Relaxed structures: InGa3Al2N6

In InGa3Al2N6, one N atom in 18 (next to 3 Al and 1 Ga) was replaced by C, O or S. All runs used one cell of 36 atoms, in which the atoms and the lattice relaxed.

C substituting for N (next to 3 Al and 1 Ga) in InGa3Al2N6 (Cm), 1 in 18, spin-polarized, relaxed in r2SCAN:
36
Lattice="-4.8407 5.9416 0.0238 4.8407 5.9416 0.0238 0 -2.0162 -7.3949" pbc="T T T"
N 3.227 5.947 -7.154
N -3.234 5.943 -7.119
N 0.007 5.943 -7.119
N -3.245 3.003 -6.741
N 0.018 3.003 -6.741
N 3.227 3.027 -6.709
Al -1.614 3.066 -5.729
Al 1.611 3.106 -5.687
Al 0.003 9.048 -5.663
Al -3.296 5.78 -5.254
Al 0.069 5.78 -5.254
Al 3.227 5.756 -5.3
N -0.036 -1.118 -4.845
C -1.614 4.822 -4.841
N 1.649 4.824 -4.821
N -1.614 1.563 -4.495
N 1.595 1.608 -4.472
N 0.019 7.55 -4.448
Ga -0.017 1.729 -3.353
Ga -1.614 7.654 -3.329
Ga 1.631 7.67 -3.329
Ga 1.625 4.517 -2.918
Ga -1.614 4.578 -2.868
Ga -0.011 10.459 -2.894
N -3.219 3.512 -2.51
N -0.008 3.512 -2.51
N 3.227 3.49 -2.477
N -0.002 0.299 -1.954
N 1.615 6.241 -1.93
N -1.614 6.268 -1.888
Ga 3.227 6.342 -0.781
Ga -3.239 6.352 -0.765
Ga 0.012 6.352 -0.765
In 0.004 3.187 -0.402
In 1.61 9.128 -0.379
In -1.614 9.127 -0.339

C substituting for N (next to 3 Al and 1 Ga) in InGa3Al2N6 (Cm), 1 in 18, spin-polarized, relaxed in PBE:
36
Lattice="-4.8767 6.0124 0.0161 4.8767 6.0124 0.0161 0 -2.0303 -7.4607" pbc="T T T"
N -3.26 6.029 -7.204
N 0.009 6.029 -7.204
N 3.251 6.025 -7.221
N -3.263 3.055 -6.798
N 0.012 3.055 -6.798
N 3.251 3.075 -6.772
Al -1.626 3.118 -5.755
Al 1.62 3.157 -5.742
Al 0.005 9.169 -5.726
Al 3.251 5.832 -5.35
Al -3.296 5.87 -5.322
Al 0.045 5.87 -5.322
N -0.024 -1.119 -4.895
C -1.626 4.892 -4.888
N 1.649 4.893 -4.879
N -1.626 1.579 -4.538
N 1.605 1.64 -4.526
N 0.02 7.652 -4.51
Ga -0.013 1.747 -3.383
Ga -1.626 7.743 -3.374
Ga 1.639 7.759 -3.367
Ga 1.632 4.571 -2.953
Ga -1.626 4.608 -2.929
Ga -0.007 10.583 -2.937
N -3.25 3.543 -2.522
N -0.001 3.543 -2.522
N 3.251 3.532 -2.509
N 0 0.299 -1.973
N 1.626 6.311 -1.956
N -1.626 6.33 -1.926
Ga -3.257 6.425 -0.783
Ga 0.006 6.425 -0.783
Ga 3.251 6.416 -0.796
In -0.004 3.235 -0.398
In -1.626 9.245 -0.36
In 1.629 9.248 -0.382

O substituting for N (next to 3 Al and 1 Ga) in InGa3Al2N6 (Cm), 1 in 18, relaxed in r2SCAN:
36
Lattice="-4.8207 5.9407 0.007 4.8207 5.9407 0.007 0 -1.995 -7.4142" pbc="T T T"
N -1.607 0.048 -7.185
N -3.199 5.97 -7.175
N -0.015 5.97 -7.175
N -3.209 3.074 -6.709
N -0.005 3.074 -6.709
N 3.214 3.07 -6.723
Al -1.607 3.058 -5.727
Al 1.612 3.117 -5.698
Al -0.005 9.057 -5.692
Al -3.26 5.798 -5.346
Al 0.046 5.798 -5.346
Al 3.214 5.773 -5.335
N 0.005 -1.096 -4.852
O -1.607 4.846 -4.885
N 1.602 4.844 -4.845
N -1.607 1.588 -4.505
N 1.617 1.571 -4.51
N -0.01 7.512 -4.503
Ga 0.003 1.707 -3.361
Ga 1.604 7.647 -3.354
Ga -1.607 7.666 -3.35
Ga 1.615 4.531 -2.931
Ga -0.008 10.471 -2.924
Ga -1.607 4.505 -2.841
N -3.214 3.501 -2.558
N 0 3.501 -2.558
N 3.214 3.497 -2.531
N -0.001 0.301 -1.95
N -1.607 6.238 -1.957
N 1.608 6.242 -1.943
Ga -3.219 6.354 -0.79
Ga 0.005 6.354 -0.79
Ga 3.214 6.363 -0.786
In 0.01 3.214 -0.414
In -1.607 9.169 -0.405
In 1.597 9.155 -0.407

O substituting for N (next to 3 Al and 1 Ga) in InGa3Al2N6 (Cm), 1 in 18, relaxed in PBE:
36
Lattice="-4.8702 6.0005 0.008 4.8702 6.0005 0.008 0 -2.0163 -7.4855" pbc="T T T"
N -1.623 0.047 -7.253
N -3.233 6.032 -7.242
N -0.014 6.032 -7.242
N -3.243 3.104 -6.771
N -0.004 3.104 -6.771
N 3.247 3.1 -6.784
Al -1.623 3.086 -5.785
Al 1.628 3.147 -5.754
Al -0.005 9.147 -5.746
Al 3.247 5.829 -5.385
Al -3.296 5.857 -5.398
Al 0.049 5.857 -5.398
N 0.004 -1.11 -4.904
O -1.623 4.894 -4.94
N 1.619 4.891 -4.896
N -1.623 1.602 -4.554
N 1.632 1.587 -4.559
N -0.009 7.587 -4.551
Ga 0.002 1.724 -3.395
Ga -1.623 7.742 -3.384
Ga 1.621 7.725 -3.386
Ga 1.631 4.575 -2.959
Ga -0.008 10.575 -2.951
Ga -1.623 4.548 -2.861
N -3.248 3.534 -2.572
N 0.001 3.534 -2.572
N 3.247 3.53 -2.549
N -0.001 0.303 -1.97
N -1.623 6.301 -1.974
N 1.625 6.303 -1.962
Ga -3.253 6.42 -0.798
Ga 0.006 6.42 -0.798
Ga 3.247 6.427 -0.793
In 0.009 3.247 -0.409
In 1.614 9.247 -0.401
In -1.623 9.262 -0.401

S substituting for N (next to 3 Al and 1 Ga) in InGa3Al2N6 (Cm), 1 in 18, relaxed in r2SCAN:
36
Lattice="-4.8765 6.0112 0.0065 4.8765 6.0112 0.0065 0 -2.018 -7.4837" pbc="T T T"
N 1.602 0.052 -7.271
N 0.024 6.064 -7.264
N 3.251 6.024 -7.237
N -3.273 3.06 -6.823
N 0.022 3.06 -6.823
N 3.251 3.086 -6.795
Al -1.625 2.871 -5.907
Al 1.624 3.173 -5.772
Al 0.002 9.184 -5.766
Al 3.251 5.802 -5.382
Al -3.498 6.018 -5.439
Al 0.247 6.018 -5.439
N -0.033 -1.109 -4.905
S -1.625 4.901 -4.864
N 1.658 4.902 -4.898
N -1.625 1.54 -4.552
N 1.594 1.665 -4.546
N 0.032 7.676 -4.539
Ga -0.015 1.748 -3.378
Ga -1.626 7.768 -3.386
Ga 1.641 7.76 -3.371
Ga 1.637 4.583 -2.963
Ga -0.011 10.594 -2.957
N -3.284 3.529 -2.555
N 0.033 3.529 -2.555
Ga -1.625 4.544 -2.633
N 3.251 3.548 -2.544
N 0.002 0.302 -1.975
N 1.624 6.313 -1.968
N -1.625 6.368 -1.915
Ga -3.266 6.436 -0.781
Ga 0.015 6.436 -0.781
Ga 3.251 6.414 -0.802
In -0.013 3.22 -0.455
In 1.638 9.232 -0.449
In -1.625 9.251 -0.4

S substituting for N (next to 3 Al and 1 Ga) in InGa3Al2N6 (Cm), 1 in 18, relaxed in PBE:
36
Lattice="-4.927 6.0719 0.0069 4.927 6.0719 0.0069 0 -2.0388 -7.5573" pbc="T T T"
N 1.625 0.05 -7.338
N 0.017 6.121 -7.331
N 3.285 6.099 -7.311
N -3.304 3.085 -6.89
N 0.019 3.085 -6.89
N 3.285 3.124 -6.854
Al -1.642 2.89 -5.968
Al 1.639 3.204 -5.829
Al 0.004 9.276 -5.822
Al -3.539 6.081 -5.492
Al 0.254 6.081 -5.492
Al 3.285 5.861 -5.438
N -0.033 -1.123 -4.957
N 1.675 4.949 -4.95
S -1.642 4.949 -4.932
N -1.642 1.554 -4.601
N 1.607 1.682 -4.595
N 0.036 7.754 -4.588
Ga -0.018 1.768 -3.41
Ga -1.642 7.843 -3.421
Ga 1.66 7.84 -3.403
Ga 1.653 4.629 -2.989
Ga -0.011 10.701 -2.982
Ga -1.642 4.596 -2.686
N -3.307 3.569 -2.567
N 0.023 3.569 -2.567
N 3.285 3.579 -2.564
N 0.002 0.306 -1.993
N 1.64 6.378 -1.986
N -1.642 6.42 -1.935
Ga -3.298 6.499 -0.789
Ga 0.014 6.499 -0.789
Ga 3.285 6.483 -0.808
In 0 3.249 -0.451
In 1.642 9.321 -0.444
In -1.642 9.351 -0.395
